Relaxed structures: W3AlC2

Biaxial strain was applied to W3AlC2 in the (0001) plane. Positive strain is tensile. Indices refer to the conventional cell of the ordered crystal (P63/mmc). The atoms and the rest of the lattice relaxed, so that the only stress is the imposed one.

W3AlC2 (P63/mmc), relaxed in LDA (GPAW):
{"group": "P6_3/mmc", "cell": {"a": 3.019, "c": 18.335}, "sites": [["Al", "2b", 0, 0, 0.25], ["C", "4f", "1/3", "2/3", 0.5697], ["W", "2a", 0, 0, 0], ["W", "4f", "1/3", "2/3", 0.1313]]}

W3AlC2 (P63/mmc), +0.75% biaxial strain in the (0001) plane, relaxed in LDA (GPAW):
{"group": "P6_3/mmc", "cell": {"a": 3.042, "c": 18.208}, "sites": [["Al", "2b", 0, 0, 0.25], ["C", "4f", "1/3", "2/3", 0.5698], ["W", "2a", 0, 0, 0], ["W", "4f", "1/3", "2/3", 0.131]]}

W3AlC2 (P63/mmc), +1.5% biaxial strain in the (0001) plane, relaxed in LDA (GPAW):
{"group": "P6_3/mmc", "cell": {"a": 3.064, "c": 18.086}, "sites": [["Al", "2b", 0, 0, 0.25], ["C", "4f", "1/3", "2/3", 0.5699], ["W", "2a", 0, 0, 0], ["W", "4f", "1/3", "2/3", 0.1309]]}

W3AlC2 (P63/mmc), +2.25% biaxial strain in the (0001) plane, relaxed in LDA (GPAW):
{"group": "P6_3/mmc", "cell": {"a": 3.087, "c": 17.965}, "sites": [["Al", "2b", 0, 0, 0.25], ["C", "4f", "1/3", "2/3", 0.57], ["W", "2a", 0, 0, 0], ["W", "4f", "1/3", "2/3", 0.1307]]}

W3AlC2 (P63/mmc), +2.25% biaxial strain in the (0001) plane, other dimensions held, relaxed in LDA (GPAW):
{"group": "P6_3/mmc", "cell": {"a": 3.087, "c": 18.33}, "sites": [["Al", "2b", 0, 0, 0.25], ["C", "4f", "1/3", "2/3", 0.5694], ["W", "2a", 0, 0, 0], ["W", "4f", "1/3", "2/3", 0.1296]]}
